Computed properties of Ir3Au5 (P4/mmm)

Ir3Au5 was derived from Ir3Rh5 (P4/mmm) by replacing Rh by Au.

Structure relaxed by r2SCAN in the program VASP. Also run on that structure: the hybrid HSE06 (VASP) and PBEsol+SOC (GPAW). Relaxed separately: PBEsol (VASP).

Computing times, on virtual CPUs of a shared Intel Xeon server
Method | k-points | One run
r2SCAN (VASP) | 13×13×3 | not given
r2SCAN (GPAW) | 13×13×3 | 2.5 min on 8 CPUs
PBEsol (VASP) | 13×13×3 | not given
PBEsol+SOC (GPAW) | 13×13×3 | 3.7 min on 4 CPUs
r2SCAN+rVV10 (VASP) | 13×13×3 | not given
r2SCAN-L (VASP) | 13×13×3 | not given
HSE06 (VASP) | 12×12×2 | not given
One run is the wall time to compute the 8-atom cell from scratch, at fixed geometry with those k-points, plus any analysis of its bands, orbitals and charges, which differs between methods. HSE06 (VASP) takes its exact exchange from every second k-point along each axis.

HSE06 tends to make a metal's bands too wide and its moments too large, so a GGA is often nearer to measurement. The density of states is a broadened average over interpolated bands, and can be 20% or more from the value at the Fermi level itself.

Property | Method and value
Formation energy (eV/atom) | r2SCAN gives 0.422, PBEsol gives 0.395
Volume per atom (Å³) | r2SCAN gives 16.25, PBEsol gives 15.84
Density of states at E_F (states/eV per atom) | r2SCAN gives 1.22, HSE06 gives 0.59, PBEsol gives 1.25, PBEsol+SOC gives 1.05

It has no band gap in r2SCAN, and the states at the Fermi level are mainly Ir d and Au d. It has none in HSE06 either.

At 0 K, the machine-learned potential SevenNet-l3i5 finds no imaginary vibration in a supercell of 32 atoms. In r2SCAN it is unstable against its elements.

The crystal is tetragonal (P4/mmm). Its primitive cell in extended XYZ format, in Å:
8
Lattice="2.7994 0 0 0 2.7994 0 0 0 16.5849" pbc="T T T"
Au 0 0 0
Au 0 0 4.05
Au 0 0 12.535
Au 1.4 1.4 6.25
Au 1.4 1.4 10.335
Ir 0 0 8.292
Ir 1.4 1.4 2.005
Ir 1.4 1.4 14.58